Relaxed structures: PtZnGa2Al2

The amount of Cd in PtZnGa2Al2 was varied, by putting it in place of one Al atom (4-fold site) in cells of 24 and 12 atoms. In each cell the atoms and the lattice relaxed.

Cd substituting for Al (4-fold site) in PtZnGa2Al2 (R3m), 12.5% Cd, relaxed in PBEsol (VASP):
{"group": "R3m", "cell": {"a": 8.39, "c": 20.669}, "sites": [["Al", "3a", 0, 0, 0.1236], ["Al", "9b", 0.0005, 0.5002, 0.8724], ["Al", "9b", 0.1684, 0.3367, 0.4544], ["Cd", "3a", 0, 0, 0.8742], ["Ga", "3a", 0, 0, 0.3789], ["Ga", "3a", 0, 0, 0.6223], ["Ga", "9b", 0.1677, 0.3355, 0.961], ["Ga", "9b", 0.1686, 0.3373, 0.7103], ["Pt", "3a", 0, 0, 0.7432], ["Pt", "9b", 0.0008, 0.5004, 0.7528], ["Zn", "3a", 0, 0, 0.2515], ["Zn", "9b", 0.0055, 0.5027, 0.2512]]}

Cd substituting for Al (4-fold site) in PtZnGa2Al2 (R3m), 25% Cd, relaxed in PBEsol (VASP):
12
Lattice="3.6366 -2.0996 -0.0121 0 4.1992 0 -1.1656 -2.0996 13.9675" pbc="T T T"
Cd 2.427 0 0.831
Zn 1.218 2.1 1.877
Ga 0.009 0 2.749
Ga 1.227 2.1 4.462
Pt 0.018 0 5.317
Al 2.445 0 6.064
Al 0.026 0 7.788
Zn 2.453 0 8.695
Ga 1.244 -2.1 9.567
Ga 2.462 0 11.324
Pt 1.253 -2.1 12.098
Al 0.043 0 12.961
